Relaxed structures: PbGe3

One point defect at a time was put into PbGe3: Ge vacancy (next to 4 Ge); Ge vacancy (next to 2 Ge and 2 Pb); Pb vacancy. The perfect cell has 32 atoms. Its lattice was held, and the atoms relaxed.

A neutral Ge vacancy (next to 4 Ge) in PbGe3 (P-4m2), 32-atom cell, relaxed in PBE:
{"group": "I-42m", "cell": {"a": 12.134, "c": 12.377}, "sites": [["Ge", "2b", 0, 0, 0.5], ["Ge", "4c", 0, 0.5, 0], ["Ge", "8i", 0.104, 0.104, 0.0708], ["Ge", "8i", 0.1245, 0.1245, 0.6159], ["Ge", "8i", 0.2481, 0.2481, 0.0026], ["Ge", "16j", 0.1265, 0.3731, 0.3863], ["Pb", "16j", 0.0094, 0.2398, 0.2397]]}

A neutral Ge vacancy (next to 2 Ge and 2 Pb) in PbGe3 (P-4m2), 32-atom cell, relaxed in PBE:
{"group": "Fmm2", "cell": {"a": 17.161, "b": 17.161, "c": 12.377}, "sites": [["Ge", "4a", 0, 0, 0.4908], ["Ge", "8b", 0.25, 0.25, 0.4872], ["Ge", "8c", 0, 0.1213, 0.8923], ["Ge", "8c", 0, 0.1214, 0.373], ["Ge", "8c", 0, 0.2469, 0.4838], ["Ge", "8d", 0.2448, 0, 0.9894], ["Ge", "16e", 0.1222, 0.1264, 0.7703], ["Ge", "16e", 0.1237, 0.1155, 0.2583], ["Ge", "16e", 0.2493, 0.1238, 0.3739], ["Pb", "8d", 0.0967, 0, 0.094], ["Pb", "8d", 0.1278, 0, 0.6311], ["Pb", "16e", 0.1232, 0.2472, 0.1276]]}

A neutral Pb vacancy in PbGe3 (P-4m2), 32-atom cell, relaxed in PBE:
{"group": "I-42m", "cell": {"a": 12.134, "c": 12.377}, "sites": [["Ge", "8i", 0.0861, 0.0861, 0.1379], ["Ge", "8i", 0.1353, 0.1353, 0.6286], ["Ge", "16j", 0.0021, 0.245, 0.7467], ["Ge", "16j", 0.126, 0.3704, 0.8595], ["Pb", "2b", 0, 0, 0.5], ["Pb", "4c", 0, 0.5, 0], ["Pb", "8i", 0.2264, 0.2264, 0.0048]]}
